GeSSe (C2)

This crystal was modelled from GeSSe (I212121; itself made from GeSe2 by substitution) by rearranging the S and Se atoms into a pattern of space group C2.

How was it computed?
VASP relaxed the cell in PBEsol, with PBE PAW potentials (S, Ge_d, Se), a 500 eV cutoff, Gaussian smearing of 0.02 eV. That geometry also served for the hybrid HSE06 (VASP) and GLLB-SC (GPAW). A copy was also relaxed with the machine-learned potential PET-MAD-S 1.6.

Computing times, on virtual CPUs of a shared server
Method | k-points | One run
PBEsol (VASP) | 4×4×3 | not given
GLLB-SC (GPAW) | 4×4×3 | 2.8 min on 2 CPUs
HSE06 (VASP) | 2×2×2 | not given
PET-MAD-S 1.6 | n/a | 1.4 s on 1 CPU
One run is the wall time to compute the 12-atom cell from scratch, at fixed geometry with those k-points, plus any analysis of its bands, orbitals and charges, which differs between methods.

The formation energy's elemental references include the S8 molecule.

Where are the atoms?
The crystal is monoclinic, C2 (No. 5), with a = 8.094 Å, b = 9.245 Å, c = 8.079 Å, β = 90.0°. Its sites are S 4c (0.238, 0.129, 0.007), 4c (0.014, 0.378, 0.764); Se 4c (0.246, 0.117, 0.500), 4c (0.494, 0.367, 0.243); Ge 4c (0.245, 0.998, 0.241), 2a (0, 0.252, 0), 2b (0, 0.744, 1/2).

What does the calculation predict?
Band gap (eV): PBEsol gives 1.68, HSE06 gives 2.69, GLLB-SC gives 2.94
Formation energy (eV/atom): PBEsol gives −0.275, PET-MAD-S 1.6 gives −0.363
Volume per atom (Å³): PBEsol gives 25.19, PET-MAD-S 1.6 gives 26.16
Bulk modulus (GPa): PET-MAD-S 1.6 gives 23
Harmonic-mean electron mass (m_e): PBEsol gives 0.607, GLLB-SC gives 0.654
Harmonic-mean hole mass (m_e): PBEsol gives 0.52, GLLB-SC gives 0.62

In PBEsol the gap is indirect; the valence edge is mainly Se p and S p; the conduction edge is mainly Se p and Ge s.

What is known of its stability?
At 0 K, PET-MAD-S 1.6 finds no imaginary vibration in a supercell of 48 atoms.